Computed properties of TaRu4CN4 (P3m1)

This crystal was derived from TaMo4CN4 (P3m1; itself made from MoN by substitution) by replacing Mo by Ru.

How was it computed?
r2SCAN: meta-GGA DFT (our DFT code), gave the structure
HSE06: hybrid DFT (our DFT code), at the r2SCAN geometry

Computing times, on virtual CPUs of a shared AMD EPYC server
Method | k-points | One run
r2SCAN (our DFT code) | 12×12×2 | 48 s on 1 CPU
rSCAN (VASP) | 12×12×2 | not given
mBEEF (VASP) | 12×12×2 | not given
HSE06 (our DFT code) | 11×11×2 | 68 s on 4 CPUs
One run is the wall time to compute the 10-atom cell from scratch, at fixed geometry with those k-points, plus any analysis of its bands, orbitals and charges, which differs between methods.

A machine-learned potential finds that this structure, once disturbed, distorts and gains at least 331 meV per atom. The formation energy's elemental references include diamond-cubic C. HSE06 tends to make a metal's bands too wide and its moments too large, so a GGA is often nearer to measurement. The density of states is a broadened average over interpolated bands, and can be 20% or more from the value at the Fermi level itself.

What does the calculation predict?
Property | Method and value
Formation energy (eV/atom) | r2SCAN gives 0.309
Volume per atom (Å³) | r2SCAN gives 10.50
Density of states at E_F (states/eV per atom) | r2SCAN gives 0.78, HSE06 gives 0.53

It has no band gap in r2SCAN, and the states at the Fermi level are mainly Ru d. It has none in HSE06 either. The machine-learned potential SevenNet-0 disagrees on the volume per atom, giving 12.42 Å³.

What is known of its stability?
At 0 K, PBEsol in our DFT code finds it unstable, with imaginary vibration at the zone centre (down to 136i cm⁻¹). In r2SCAN it is unstable against its elements.

Where are the atoms?
data_TaRu4CN4
_symmetry_space_group_name_H-M 'P3m1'
_symmetry_Int_Tables_number 156
_cell_length_a 2.923
_cell_length_b 2.923
_cell_length_c 14.192
_cell_angle_alpha 90
_cell_angle_beta 90
_cell_angle_gamma 120
loop_
_atom_site_label
_atom_site_fract_x
_atom_site_fract_y
_atom_site_fract_z
C1 0 0 0.7023
N1 0 0 0.0903
N2 0 0 0.2803
N3 0 0 0.489
N4 0 0 0.9107
Ru1 0.3333 0.6667 0.2038
Ru2 0.3333 0.6667 0.4217
Ru3 0.3333 0.6667 0.6086
Ru4 0.3333 0.6667 0.7934
Ta1 0.3333 0.6667 0